Computed properties of BiAsTe2S (P2/m)

This crystal was derived from Bi2Te2S (R-3m) by replacing 50% of the Bi by Sb in an ordered pattern, then replacing Sb by As.

The geometry is from r2SCAN+D3(BJ) (our DFT code, 500 eV cutoff) under symmetry constraints. Values from the hybrid HSE06+D3(BJ) (our DFT code) and rVV10 (our DFT code) follow a separate relaxation.

Computing times, on virtual CPUs of a shared AMD EPYC server
Method | k-points | One run
r2SCAN+D3(BJ) (our DFT code) | 6×4×3 | 77 s on 1 CPU
r2SCAN+D3(BJ) (VASP) | 6×4×3 | not given
rVV10 (our DFT code) | 6×4×3 | 67 s on 1 CPU
revTPSS (VASP) | 6×4×3 | not given
MS1 (VASP) | 6×4×3 | not given
HSE03 (our DFT code) | 4×2×2 | 72 s on 1 CPU
HSE06+D3(BJ) (our DFT code) | 4×2×2 | 92 s on 1 CPU
One run is the wall time to compute the 10-atom cell from scratch, at fixed geometry with those k-points, plus any analysis of its bands, orbitals and charges, which differs between methods. Semilocal runs correct the energies, forces and stresses of HSE06+D3(BJ) (our DFT code) for a coarse k-mesh, and a single run's time leaves them out.

Spin-orbit coupling is left out of the properties listed below, though the crystal holds Bi and Te. The formation energy's elemental references include the S8 molecule. HSE06+D3(BJ) (our DFT code): In tests on layered crystals, this functional made a layer's own lattice about 1% too small, and put the layers about 3% too close. The HSE06+D3(BJ) k-mesh is coarse, which can put its gap about 0.05 eV off.

Property | Method and value
Band gap (eV) | r2SCAN+D3(BJ) gives 0.45, HSE06+D3(BJ) gives 0.37, rVV10 gives 0.08
Formation energy (eV/atom) | r2SCAN+D3(BJ) gives −0.182, HSE06+D3(BJ) gives −0.182, rVV10 gives −0.188
Volume per atom (Å³) | r2SCAN+D3(BJ) gives 29.00, HSE06+D3(BJ) gives 26.85, rVV10 gives 30.07
Bulk modulus (GPa) | rVV10 gives 34

In r2SCAN+D3(BJ) the gap is direct; the valence edge is mainly Te p.

At 0 K, r2SCAN+D3(BJ) finds a vibration that is very soft or unstable, though local-orbital LDA in the program CP2K finds no imaginary vibration at the zone centre.

data_BiAsTe2S
_symmetry_space_group_name_H-M 'P2/m'
_symmetry_Int_Tables_number 10
_cell_length_a 7.166
_cell_length_b 4.075
_cell_length_c 10.226
_cell_angle_alpha 90
_cell_angle_beta 103.74
_cell_angle_gamma 90
loop_
_atom_site_label
_atom_site_fract_x
_atom_site_fract_y
_atom_site_fract_z
S1 0 0 0
S2 0.5 0.5 0
Te1 0.2389 0 0.6544
Te2 0.297 0.5 0.3312
Bi1 0.1202 0.5 0.8405
As1 0.4029 0 0.1781